Relaxed structures: AlN

In AlN at 10 GPa, every Al atom was replaced by Sc or Ga. Each began in the structure of AlN, and the atoms and the lattice relaxed at 10 GPa within its symmetry.

AlN (P63/mmc), at 10 GPa, relaxed in PBEsol (Quantum ESPRESSO):
{"group": "P6_3/mmc", "cell": {"a": 3.262, "c": 4.058}, "sites": [["Al", "2d", "1/3", "2/3", 0.75], ["N", "2c", "1/3", "2/3", 0.25]]}

ScN (P63/mmc), at 10 GPa, relaxed in PBEsol (Quantum ESPRESSO):
{"group": "P6_3/mmc", "cell": {"a": 3.621, "c": 4.387}, "sites": [["N", "2c", "1/3", "2/3", 0.25], ["Sc", "2d", "1/3", "2/3", 0.75]]}

GaN (P63/mmc), at 10 GPa, relaxed in PBEsol (Quantum ESPRESSO):
{"group": "P6_3/mmc", "cell": {"a": 3.282, "c": 4.532}, "sites": [["Ga", "2d", "1/3", "2/3", 0.75], ["N", "2c", "1/3", "2/3", 0.25]]}
